Relaxed structures: Y2Fe2CSi2

Hydrostatic pressure was applied to Y2Fe2CSi2. The atoms and the lattice relaxed at each pressure.

Y2Fe2CSi2 (C2/m), relaxed in r2SCAN+SOC (our DFT code):
{"group": "C2/m", "cell": {"a": 10.532, "b": 3.913, "c": 6.734, "beta": 129.48}, "sites": [["C", "2a", 0, 0, 0], ["Fe", "4i", 0.1998, 0, 0.0939], ["Si", "4i", 0.1649, 0, 0.7214], ["Y", "4i", 0.0583, 0.5, 0.2938]]}

Y2Fe2CSi2 (C2/m), relaxed in mBEEF (VASP):
{"group": "C2/m", "cell": {"a": 10.518, "b": 3.904, "c": 6.722, "beta": 129.7}, "sites": [["C", "2a", 0, 0, 0], ["Fe", "4i", 0.2008, 0, 0.094], ["Si", "4i", 0.1624, 0, 0.7193], ["Y", "4i", 0.0587, 0.5, 0.2936]]}

Y2Fe2CSi2 (C2/m), relaxed in LDA (CP2K):
{"group": "C2/m", "cell": {"a": 10.357, "b": 3.851, "c": 6.621, "beta": 129.52}, "sites": [["C", "2a", 0, 0, 0], ["Fe", "4i", 0.2014, 0, 0.0946], ["Si", "4i", 0.1615, 0, 0.716], ["Y", "4i", 0.0604, 0.5, 0.2944]]}

Y2Fe2CSi2 (C2/m), at 1.5 GPa, relaxed in r2SCAN (our DFT code):
{"group": "C2/m", "cell": {"a": 10.495, "b": 3.903, "c": 6.708, "beta": 129.56}, "sites": [["C", "2a", 0, 0, 0], ["Fe", "4i", 0.2004, 0, 0.0946], ["Si", "4i", 0.1638, 0, 0.7201], ["Y", "4i", 0.0588, 0.5, 0.2942]]}

Y2Fe2CSi2 (C2/m), at 1.5 GPa, relaxed in PBEsol (our DFT code):
{"group": "C2/m", "cell": {"a": 10.409, "b": 3.877, "c": 6.644, "beta": 129.5}, "sites": [["C", "2a", 0, 0, 0], ["Fe", "4i", 0.2017, 0, 0.0957], ["Si", "4i", 0.161, 0, 0.7155], ["Y", "4i", 0.0602, 0.5, 0.2942]]}

Y2Fe2CSi2 (C2/m), at 1.5 GPa, relaxed in LDA (CP2K):
{"group": "C2/m", "cell": {"a": 10.324, "b": 3.842, "c": 6.596, "beta": 129.56}, "sites": [["C", "2a", 0, 0, 0], ["Fe", "4i", 0.2019, 0, 0.0951], ["Si", "4i", 0.1608, 0, 0.7149], ["Y", "4i", 0.0608, 0.5, 0.2946]]}

Y2Fe2CSi2 (C2/m), at 3 GPa, relaxed in r2SCAN (our DFT code):
{"group": "C2/m", "cell": {"a": 10.459, "b": 3.893, "c": 6.683, "beta": 129.63}, "sites": [["C", "2a", 0, 0, 0], ["Fe", "4i", 0.2009, 0, 0.0951], ["Si", "4i", 0.1629, 0, 0.7189], ["Y", "4i", 0.0592, 0.5, 0.2945]]}

Y2Fe2CSi2 (C2/m), at 3 GPa, relaxed in PBEsol (our DFT code):
{"group": "C2/m", "cell": {"a": 10.375, "b": 3.867, "c": 6.619, "beta": 129.53}, "sites": [["C", "2a", 0, 0, 0], ["Fe", "4i", 0.2022, 0, 0.0962], ["Si", "4i", 0.1603, 0, 0.7145], ["Y", "4i", 0.0605, 0.5, 0.2945]]}

Y2Fe2CSi2 (C2/m), at 3 GPa, relaxed in LDA (CP2K):
{"group": "C2/m", "cell": {"a": 10.291, "b": 3.833, "c": 6.574, "beta": 129.6}, "sites": [["C", "2a", 0, 0, 0], ["Fe", "4i", 0.2024, 0, 0.0957], ["Si", "4i", 0.1601, 0, 0.7139], ["Y", "4i", 0.0611, 0.5, 0.2949]]}

Y2Fe2CSi2 (C2/m), at 4.5 GPa, relaxed in r2SCAN (our DFT code):
{"group": "C2/m", "cell": {"a": 10.425, "b": 3.883, "c": 6.66, "beta": 129.69}, "sites": [["C", "2a", 0, 0, 0], ["Fe", "4i", 0.2014, 0, 0.0957], ["Si", "4i", 0.1621, 0, 0.7178], ["Y", "4i", 0.0596, 0.5, 0.2947]]}

Y2Fe2CSi2 (C2/m), at 4.5 GPa, relaxed in PBEsol (our DFT code):
{"group": "C2/m", "cell": {"a": 10.341, "b": 3.858, "c": 6.595, "beta": 129.56}, "sites": [["C", "2a", 0, 0, 0], ["Fe", "4i", 0.2026, 0, 0.0967], ["Si", "4i", 0.1597, 0, 0.7136], ["Y", "4i", 0.0608, 0.5, 0.2947]]}

Y2Fe2CSi2 (C2/m), at 4.5 GPa, relaxed in LDA (CP2K):
{"group": "C2/m", "cell": {"a": 10.259, "b": 3.825, "c": 6.551, "beta": 129.63}, "sites": [["C", "2a", 0, 0, 0], ["Fe", "4i", 0.2028, 0, 0.0961], ["Si", "4i", 0.1596, 0, 0.7131], ["Y", "4i", 0.0614, 0.5, 0.2951]]}

Y2Fe2CSi2 (C2/m), at 6 GPa, relaxed in r2SCAN (our DFT code):
{"group": "C2/m", "cell": {"a": 10.383, "b": 3.874, "c": 6.637, "beta": 129.68}, "sites": [["C", "2a", 0, 0, 0], ["Fe", "4i", 0.2019, 0, 0.3076], ["Si", "4i", 0.1613, 0, 0.6059], ["Y", "4i", 0.06, 0.5, 0.825]]}

Y2Fe2CSi2 (C2/m), at 6 GPa, relaxed in PBEsol (our DFT code):
{"group": "C2/m", "cell": {"a": 10.31, "b": 3.849, "c": 6.572, "beta": 129.59}, "sites": [["C", "2a", 0, 0, 0], ["Fe", "4i", 0.2031, 0, 0.0971], ["Si", "4i", 0.1591, 0, 0.7127], ["Y", "4i", 0.0611, 0.5, 0.2949]]}

Y2Fe2CSi2 (C2/m), at 6 GPa, relaxed in r2SCAN+SOC (our DFT code):
{"group": "C2/m", "cell": {"a": 10.382, "b": 3.874, "c": 6.638, "beta": 129.68}, "sites": [["C", "2a", 0, 0, 0], ["Fe", "4i", 0.2019, 0, 0.3077], ["Si", "4i", 0.1613, 0, 0.6059], ["Y", "4i", 0.06, 0.5, 0.8251]]}

Y2Fe2CSi2 (C2/m), at 6 GPa, relaxed in mBEEF (VASP):
{"group": "C2/m", "cell": {"a": 10.332, "b": 3.864, "c": 6.623, "beta": 129.61}, "sites": [["C", "2a", 0, 0, 0], ["Fe", "4i", 0.203, 0, 0.3095], ["Si", "4i", 0.1591, 0, 0.6032], ["Y", "4i", 0.0604, 0.5, 0.826]]}

Y2Fe2CSi2 (C2/m), at 6 GPa, relaxed in HSE06 (our DFT code):
{"group": "C2/m", "cell": {"a": 10.292, "b": 3.867, "c": 6.592, "beta": 129.53}, "sites": [["C", "2a", 0, 0, 0], ["Fe", "4i", 0.2019, 0, 0.3063], ["Si", "4i", 0.1628, 0, 0.6047], ["Y", "4i", 0.0585, 0.5, 0.8223]]}

Y2Fe2CSi2 (C2/m), at 6 GPa, relaxed in LDA (CP2K):
{"group": "C2/m", "cell": {"a": 10.229, "b": 3.817, "c": 6.529, "beta": 129.66}, "sites": [["C", "2a", 0, 0, 0], ["Fe", "4i", 0.2033, 0, 0.0966], ["Si", "4i", 0.159, 0, 0.7123], ["Y", "4i", 0.0617, 0.5, 0.2953]]}
